Tetragonal La8Sn5Te from first principles

The starting structure is a calculated one from the Alexandria database (agm006101836).

The geometry is from r2SCAN (our DFT code, 500 eV cutoff) under symmetry constraints. Values from PBEsol (our DFT code), the machine-learned potential PET-MAD-S 1.6 and the hybrid HSE06 (our DFT code) follow a separate relaxation.

Computing times, on virtual CPUs of a shared AMD EPYC server
Method | k-points | One run
r2SCAN (our DFT code) | 5×5×5 | 2.8 min on 2 CPUs
r2SCAN (VASP) | 5×5×5 | not given
PBEsol (our DFT code) | 5×5×5 | 3 min on 1 CPU
TM (VASP) | 5×5×5 | not given
r2SCAN+rVV10+SOC (our DFT code) | 5×5×5 | 2.2 min on 8 CPUs
HSE06 (our DFT code) | 5×5×5 | 2.8 min on 12 CPUs
PET-MAD-S 1.6 | n/a | under 1 s on 1 CPU
One run is the wall time to compute the 14-atom cell from scratch, at fixed geometry with those k-points, plus any analysis of its bands, orbitals and charges, which differs between methods.

HSE06 tends to make a metal's bands too wide and its moments too large, so a GGA is often nearer to measurement. The density of states is a broadened average over interpolated bands, and can be 20% or more from the value at the Fermi level itself. The k-mesh alone can make changes of about 3% in the density of states, so its trend here is hardly resolved.

The crystal is tetragonal (I-4). Its primitive cell in extended XYZ format, in Å:
14
Lattice="-4.9053 -4.9053 4.9052 4.9053 4.9053 4.9052 -4.9053 4.9053 -4.9052" pbc="T T T"
Sn 0 0 0
Sn -2.442 1.241 6.117
Sn 1.241 2.442 3.693
Sn -2.464 3.664 1.212
Sn -6.147 2.464 -1.212
Te -4.905 0 2.453
La -3.12 0.694 -0.579
La -4.211 -1.785 5.484
La -1.785 4.211 4.326
La -0.694 6.691 0.579
La -1.741 0.713 2.992
La 0.713 1.741 6.818
La -3.164 4.193 -1.913
La -5.618 3.164 1.913

Method | Formation energy (eV/atom) | Bulk modulus (GPa) | Density of states within 0.4 eV of E_F (states/eV per atom)
r2SCAN | −1.034 | n/a | 0.77
PBEsol | −0.892 | n/a | 0.81
PET-MAD-S 1.6 | −1.040 | 43 | n/a
HSE06 | −1.035 | n/a | 0.66

At 0 K, PET-MAD-S 1.6 finds no imaginary vibration at the zone centre.